Relaxed structures: HfS2

Hydrostatic pressure was applied to HfS2. The atoms and the lattice relaxed at each pressure.

HfS2 (R-3m), relaxed in rev-vdW-DF2 (Quantum ESPRESSO):
{"group": "R-3m", "cell": {"a": 3.626, "c": 17.973}, "sites": [["Hf", "3a", 0, 0, 0], ["S", "6c", 0, 0, 0.2526]]}

HfS2 (R-3m), relaxed in LDA (GPAW):
{"group": "R-3m", "cell": {"a": 3.563, "c": 17.501}, "sites": [["Hf", "3a", 0, 0, 0], ["S", "6c", 0, 0, 0.251]]}

HfS2 (R-3m), relaxed in vdW-DF2 (VASP):
{"group": "R-3m", "cell": {"a": 3.737, "c": 18.449}, "sites": [["Hf", "3a", 0, 0, 0], ["S", "6c", 0, 0, 0.2551]]}

HfS2 (R-3m), relaxed in optB88-vdW (SIESTA):
{"group": "R-3m", "cell": {"a": 3.635, "c": 17.859}, "sites": [["Hf", "3a", 0, 0, 0], ["S", "6c", 0, 0, 0.252]]}

HfS2 (R-3m), at 0.5 GPa, relaxed in HSE06+D3 (VASP):
{"group": "R-3m", "cell": {"a": 3.61, "c": 18.087}, "sites": [["Hf", "3a", 0, 0, 0], ["S", "6c", 0, 0, 0.2541]]}

HfS2 (R-3m), at 0.5 GPa, relaxed in rev-vdW-DF2 (Quantum ESPRESSO):
{"group": "R-3m", "cell": {"a": 3.618, "c": 17.761}, "sites": [["Hf", "3a", 0, 0, 0], ["S", "6c", 0, 0, 0.2516]]}

HfS2 (R-3m), at 0.5 GPa, relaxed in r2SCAN+D3(BJ) (VASP):
{"group": "R-3m", "cell": {"a": 3.616, "c": 17.74}, "sites": [["Hf", "3a", 0, 0, 0], ["S", "6c", 0, 0, 0.2526]]}

HfS2 (R-3m), at 0.5 GPa, relaxed in LDA (GPAW):
{"group": "R-3m", "cell": {"a": 3.556, "c": 17.317}, "sites": [["Hf", "3a", 0, 0, 0], ["S", "6c", 0, 0, 0.25]]}

HfS2 (R-3m), at 0.5 GPa, relaxed in vdW-DF2 (VASP):
{"group": "R-3m", "cell": {"a": 3.728, "c": 18.207}, "sites": [["Hf", "3a", 0, 0, 0], ["S", "6c", 0, 0, 0.254]]}

HfS2 (R-3m), at 0.5 GPa, relaxed in optB88-vdW (SIESTA):
{"group": "R-3m", "cell": {"a": 3.628, "c": 17.678}, "sites": [["Hf", "3a", 0, 0, 0], ["S", "6c", 0, 0, 0.2512]]}

HfS2 (R-3m), at 1 GPa, relaxed in HSE06+D3 (VASP):
{"group": "R-3m", "cell": {"a": 3.603, "c": 17.838}, "sites": [["Hf", "3a", 0, 0, 0], ["S", "6c", 0, 0, 0.2529]]}

HfS2 (R-3m), at 1 GPa, relaxed in rev-vdW-DF2 (Quantum ESPRESSO):
{"group": "R-3m", "cell": {"a": 3.61, "c": 17.59}, "sites": [["Hf", "3a", 0, 0, 0], ["S", "6c", 0, 0, 0.2507]]}

HfS2 (R-3m), at 1 GPa, relaxed in r2SCAN+D3(BJ) (VASP):
{"group": "R-3m", "cell": {"a": 3.609, "c": 17.571}, "sites": [["Hf", "3a", 0, 0, 0], ["S", "6c", 0, 0, 0.2518]]}

HfS2 (R-3m), at 1 GPa, relaxed in LDA (GPAW):
{"group": "R-3m", "cell": {"a": 3.549, "c": 17.169}, "sites": [["Hf", "3a", 0, 0, 0], ["S", "6c", 0, 0, 0.2492]]}

HfS2 (R-3m), at 1 GPa, relaxed in vdW-DF2 (VASP):
{"group": "R-3m", "cell": {"a": 3.72, "c": 18.015}, "sites": [["Hf", "3a", 0, 0, 0], ["S", "6c", 0, 0, 0.2531]]}

HfS2 (R-3m), at 1 GPa, relaxed in optB88-vdW (SIESTA):
{"group": "R-3m", "cell": {"a": 3.621, "c": 17.532}, "sites": [["Hf", "3a", 0, 0, 0], ["S", "6c", 0, 0, 0.2504]]}

HfS2 (R-3m), at 1.5 GPa, relaxed in HSE06+D3 (VASP):
{"group": "R-3m", "cell": {"a": 3.596, "c": 17.637}, "sites": [["Hf", "3a", 0, 0, 0], ["S", "6c", 0, 0, 0.252]]}

HfS2 (R-3m), at 1.5 GPa, relaxed in rev-vdW-DF2 (Quantum ESPRESSO):
{"group": "R-3m", "cell": {"a": 3.603, "c": 17.44}, "sites": [["Hf", "3a", 0, 0, 0], ["S", "6c", 0, 0, 0.2499]]}

HfS2 (R-3m), at 1.5 GPa, relaxed in r2SCAN+D3(BJ) (VASP):
{"group": "R-3m", "cell": {"a": 3.602, "c": 17.432}, "sites": [["Hf", "3a", 0, 0, 0], ["S", "6c", 0, 0, 0.2511]]}

HfS2 (R-3m), at 1.5 GPa, relaxed in LDA (GPAW):
{"group": "R-3m", "cell": {"a": 3.542, "c": 17.046}, "sites": [["Hf", "3a", 0, 0, 0], ["S", "6c", 0, 0, 0.2486]]}

HfS2 (R-3m), at 1.5 GPa, relaxed in vdW-DF2 (VASP):
{"group": "R-3m", "cell": {"a": 3.712, "c": 17.855}, "sites": [["Hf", "3a", 0, 0, 0], ["S", "6c", 0, 0, 0.2523]]}

HfS2 (R-3m), at 1.5 GPa, relaxed in optB88-vdW (SIESTA):
{"group": "R-3m", "cell": {"a": 3.615, "c": 17.401}, "sites": [["Hf", "3a", 0, 0, 0], ["S", "6c", 0, 0, 0.2498]]}
